Relaxed structures: Ni5AgIn9

One point defect at a time was put into Ni5AgIn9: In-on-Ni antisite (next to 8 In and 3 Ni); In vacancy (next to 1 Ag, 6 In and 5 Ni). The perfect cell has 30 atoms. Its lattice was held, and the atoms relaxed.

A neutral In-on-Ni antisite (next to 8 In and 3 Ni) in Ni5AgIn9 (P31m), 30-atom cell, relaxed in r2SCAN:
30
Lattice="7.6697 0 0 -3.8348 6.6421 0 0 0 10.7727" pbc="T T T"
In 2.632 0.005 0.052
In 6.35 2.277 0.052
In 2.523 4.361 0.052
Ni 1.248 2.181 0.748
Ni -2.57 4.47 0.748
Ni 1.322 6.633 0.748
In 0 0 1.847
In 3.835 2.214 1.774
In 0 4.428 1.772
In 5.086 0.196 3.392
In 1.462 2.14 3.392
In 4.957 4.306 3.392
Ag 0 0 4.543
Ni 3.835 2.214 4.599
In 0 4.428 4.589
In 2.558 0.168 5.645
In 6.245 2.132 5.645
In 2.701 4.343 5.645
Ni 1.152 2.312 6.106
Ni -2.409 4.489 6.106
Ni 1.257 6.484 6.106
In 0 0 7.275
In 3.835 2.214 7.322
In 0 4.428 7.437
In 5.018 0.011 8.857
In 1.336 2.29 8.857
In 5.151 4.34 8.857
Ag 0 0 9.934
Ni 3.835 2.214 9.944
Ni 0 4.428 9.999

A neutral In-on-Ni antisite (next to 8 In and 3 Ni) in Ni5AgIn9 (P31m), 30-atom cell, relaxed in PBEsol:
30
Lattice="7.6246 0 0 -3.8123 6.6031 0 0 0 10.7176" pbc="T T T"
In 2.617 0.005 0.048
In 6.312 2.264 0.048
In 2.508 4.334 0.048
Ni 1.239 2.166 0.739
Ni -2.556 4.447 0.739
Ni 1.317 6.593 0.739
In 0 0 1.846
In 3.812 2.201 1.77
In 0 4.402 1.767
In 5.058 0.193 3.373
In 1.451 2.126 3.373
In 4.928 4.284 3.373
Ag 0 0 4.53
Ni 3.812 2.201 4.581
In 0 4.402 4.562
In 2.544 0.166 5.616
In 6.209 2.12 5.616
In 2.684 4.317 5.616
Ni 1.142 2.297 6.071
Ni -2.394 4.466 6.071
Ni 1.252 6.444 6.071
In 0 0 7.245
In 3.812 2.201 7.286
In 0 4.402 7.399
In 4.993 0.011 8.807
In 1.326 2.274 8.807
In 5.118 4.318 8.807
Ag 0 0 9.892
Ni 3.812 2.201 9.897
Ni 0 4.402 9.951

A neutral In vacancy (next to 1 Ag, 6 In and 5 Ni) in Ni5AgIn9 (P31m), 30-atom cell, relaxed in r2SCAN:
29
Lattice="7.6697 0 0 -3.8348 6.6421 0 0 0 10.7727" pbc="T T T"
In 6.364 2.211 0.077
In 2.53 4.431 0.077
Ni 5.128 0 0.782
Ni 1.212 2.261 0.759
Ni 5.046 4.381 0.759
In 3.685 2.026 1.784
In -0.149 4.617 1.784
In 0.106 0 1.887
In 1.267 2.409 3.418
In 5.102 4.233 3.418
In 5.032 0 3.464
Ag 0.026 0 4.59
Ni 3.806 2.195 4.603
Ni -0.029 4.447 4.603
In 2.632 0 5.484
In 6.347 2.276 5.457
In 2.512 4.366 5.457
Ni 1.259 2.172 6.113
Ni -2.576 4.47 6.113
Ni 5.148 0 6.189
In 3.874 2.248 7.264
In 0.039 4.394 7.264
In 7.59 0 7.353
In 1.42 2.288 8.856
In -2.415 4.354 8.856
In 4.774 0 8.978
Ag 0.417 0 10.025
Ni 3.872 2.297 9.969
Ni 0.037 4.345 9.969

A neutral In vacancy (next to 1 Ag, 6 In and 5 Ni) in Ni5AgIn9 (P31m), 30-atom cell, relaxed in PBEsol:
29
Lattice="7.6246 0 0 -3.8123 6.6031 0 0 0 10.7176" pbc="T T T"
In 6.327 2.2 0.074
In 2.514 4.403 0.074
Ni 1.21 2.241 0.747
Ni 5.023 4.362 0.747
Ni 5.106 0 0.776
In 3.662 2.004 1.779
In -0.15 4.599 1.779
In 0.13 0 1.886
In 5.02 0 3.444
In 1.255 2.4 3.398
In 5.068 4.203 3.398
Ag 0.03 0 4.575
Ni 3.782 2.18 4.58
Ni -0.03 4.423 4.58
In 6.31 2.264 5.427
In 2.497 4.339 5.427
In 2.617 0 5.453
Ni 5.119 0 6.15
Ni 1.251 2.155 6.081
Ni -2.562 4.448 6.081
In 3.855 2.239 7.231
In 0.042 4.364 7.231
In 7.538 0 7.32
In 1.41 2.262 8.809
In -2.403 4.341 8.809
In 4.754 0 8.928
Ni 3.845 2.282 9.923
Ni 0.032 4.321 9.923
Ag 0.372 0 9.978
